Relaxed structures: In4Se3S

The S and Se atoms of In4Se3S were arranged in different patterns on the sites that they share. All patterns used one cell of 16 atoms with 8 of these sites, and the atoms and the lattice relaxed.

In4Se3S (P3m1), P3m1 order with 17% unlike pairs, relaxed in PBE+D3(BJ) (GPAW):
{"group": "P3m1", "cell": {"a": 3.987, "c": 16.418}, "sites": [["In", "1b", "1/3", "2/3", 0.4178], ["In", "1b", "1/3", "2/3", 0.5871], ["In", "1c", "2/3", "1/3", 0.0797], ["In", "1c", "2/3", "1/3", 0.9099], ["S", "1a", 0, 0, 0.842], ["Se", "1a", 0, 0, 0.1592], ["Se", "1c", "2/3", "1/3", 0.3382], ["Se", "1c", "2/3", "1/3", 0.6663]]}

In4Se3S (P3m1), P3m1 order with 0% unlike pairs, relaxed in PBE+D3(BJ) (GPAW):
{"group": "P3m1", "cell": {"a": 3.987, "c": 32.805}, "sites": [["In", "1b", "1/3", "2/3", 0.2138], ["In", "1b", "1/3", "2/3", 0.2988], ["In", "1b", "1/3", "2/3", 0.706], ["In", "1b", "1/3", "2/3", 0.7907], ["In", "1c", "2/3", "1/3", 0.0446], ["In", "1c", "2/3", "1/3", 0.4518], ["In", "1c", "2/3", "1/3", 0.5368], ["In", "1c", "2/3", "1/3", 0.9599], ["S", "1a", 0, 0, 0.418], ["S", "1c", "2/3", "1/3", 0.3327], ["Se", "1a", 0, 0, 0.0845], ["Se", "1a", 0, 0, 0.5767], ["Se", "1a", 0, 0, 0.9201], ["Se", "1c", "2/3", "1/3", 0.1741], ["Se", "1c", "2/3", "1/3", 0.6662], ["Se", "1c", "2/3", "1/3", 0.8305]]}
